Monoclinic FeCo2Ni3 from first principles

The starting structure is that of Ni (Fm-3m), with 1/6 of the Ni replaced by Fe and 1/3 of the Ni replaced by Co in one ordered arrangement.

Method
Structure relaxed by LDA in the program VASP. Relaxed separately: the machine-learned potential MACE-MPA-0.

Computing times, on virtual CPUs of a shared server
Method | k-points | One run
LDA (VASP) | 9×16×7 | 3.7 min on 4 CPUs
MACE-MPA-0 | n/a | under 1 s on 1 CPU
One run is the wall time to compute the 6-atom cell from scratch, at fixed geometry with those k-points, plus any analysis of its bands, orbitals and charges, which differs between methods.

The density of states is a broadened average over interpolated bands, and can be 20% or more from the value at the Fermi level itself. Bulk FeCo2Ni3 was computed with parallel spins. At its relaxed geometry under LDA, one antiparallel start ends about 80 meV per magnetic atom higher, and no other order was tried.

Structure
The crystal is monoclinic (P2/m). Its primitive cell in fractional coordinates:
a, b, c = 4.252, 2.409, 5.953 Å; α, β, γ = 90°, 91.63°, 90°
Fe 0.5 0.5 0
Co 0.8353 0.5 0.3327
Co 0.1647 0.5 0.6673
Ni 0 0 0
Ni 0.6663 0 0.6655
Ni 0.3337 0 0.3345

Properties
Formation energy (eV/atom): LDA gives −0.002, MACE-MPA-0 gives −0.018
Spin moment per atom (μB): LDA gives 1.24
Volume per atom (Å³): LDA gives 10.16, MACE-MPA-0 gives 11.13
Bulk modulus (GPa): MACE-MPA-0 gives 209
Density of states at E_F (states/eV per atom): LDA gives 1.10

It has no band gap in LDA, and the states at the Fermi level are mainly Co d and Ni d.

Stability
At 0 K, MACE-MPA-0 finds no imaginary vibration in a supercell of 48 atoms.